Crystal record: ZnCd4SSe2Te2 (Cm)

ZnCd4SSe2Te2 was derived from Zn5SSe2Te2 (Cm; itself made from ZnSe by substitution) by replacing 80% of the Zn by Cd in an ordered pattern.

We optimised the atoms and lattice with plane-wave PBE in VASP, keeping the symmetry. We then ran the hybrid HSE06@PBE (GPAW) on the result. For comparison we relaxed it with the machine-learned potential PET-OMat-S.

Computing times, on virtual CPUs of a shared server
Method | k-points | One run
PBE (VASP) | 7×7×7 | not given
HSE06@PBE (GPAW) | 4×4×4 | 24 min on 8 CPUs
PET-OMat-S | n/a | under 1 s on 1 CPU
One run is the wall time to compute the 10-atom cell from scratch, at fixed geometry with those k-points, plus any analysis of its bands, orbitals and charges, which differs between methods.

Spin-orbit coupling is left out of the properties listed below, though the crystal holds Te. The formation energy's elemental references include the S8 molecule.

Property | Method and value
Band gap (eV) | PBE gives 0.37, HSE06@PBE gives 1.03
Formation energy (eV/atom) | PBE gives −0.547, PET-OMat-S gives −0.554
Volume per atom (Å³) | PBE gives 29.95, PET-OMat-S gives 30.03
Bulk modulus (GPa) | PET-OMat-S gives 43
Harmonic-mean electron mass (m_e) | PBE gives 0.059

In PBE the gap is nearly direct; the valence edge is mainly Te p.

At 0 K, PET-OMat-S finds no imaginary vibration in a supercell of 80 atoms. Its PBE energy of mixing from Zn5SSe2Te2 and Cd5SSe2Te2 in the Cm structure is +8 meV/atom.

The crystal is monoclinic, Cm (No. 8), with a = 14.509 Å, b = 4.393 Å, c = 10.778 Å, β = 119.3°. Its sites are S 2a (0.9912, 0, 0.2233); Zn 2a (0.0050, 0, 0.0127); Cd 2a (0.2131, 0, 0.8139), 2a (0.4020, 0, 0.6276), 2a (0.5796, 0, 0.3630), 2a (0.8003, 0, 0.1860); Se 2a (0.1903, 0, 0.0477), 2a (0.4192, 0, 0.8862); Te 2a (0.6019, 0, 0.6419), 2a (0.7973, 0, 0.4477). Zn has 1 S at 2.37 and 3 Se at 2.53 to 2.56 Å.